Computed properties of Ca6Zn2N (Fm-3m)

This crystal was built from Ca6Mg2N (Fm-3m) by replacing Mg by Zn.

We optimised the atoms and lattice with plane-wave r2SCAN, keeping the symmetry. For comparison we relaxed it with the hybrid HSE06, PBEsol and the machine-learned potential PET-OMat-S.

Computing times, on virtual CPUs of a shared Intel Xeon server
Method | k-points | One run
r2SCAN | 5×5×5 | 2.2 min on 1 CPU
PBEsol | 5×5×5 | 39 s on 1 CPU
r2SCAN+rVV10 | 5×5×5 | 79 s on 1 CPU
HSE06 | 5×5×5 | 2.2 min on 4 CPUs
PET-OMat-S | n/a | under 1 s on 1 CPU
One run is the wall time to compute the 9-atom cell from scratch, at fixed geometry with those k-points, plus any analysis of its bands, orbitals and charges, which differs between methods.

A machine-learned potential finds that this structure, once disturbed, distorts and gains at least 25 meV per atom. HSE06 tends to make a metal's bands too wide and its moments too large, so a GGA is often nearer to measurement. The density of states is a broadened average over interpolated bands, and can be 20% or more from the value at the Fermi level itself.

Property | r2SCAN | HSE06 | PBEsol | PET-OMat-S
Formation energy (eV/atom) | −0.374 | −0.306 | −0.339 | −0.351
Volume per atom (Å³) | 27.41 | 28.16 | 26.49 | 27.79
Bulk modulus (GPa) | n/a | n/a | n/a | 31
Density of states at E_F (states/eV per atom) | 0.75 | 0.60 | 0.88 | n/a

It has no band gap in r2SCAN, and the states at the Fermi level are mainly Ca d, Zn p and Ca s. It has none in HSE06 either.

At 0 K, PET-OMat-S finds it unstable, with imaginary vibration at the zone centre (down to 60i cm⁻¹).

{"space_group": "Fm-3m (No. 225)", "abc_angstrom": [9.956, 9.956, 9.956], "angles": [90, 90, 90], "sites": [["N", "4a", 0, 0, 0], ["Zn", "8c", 0.25, 0.25, 0.25], ["Ca", "24e", 0, 0, 0.2393]]}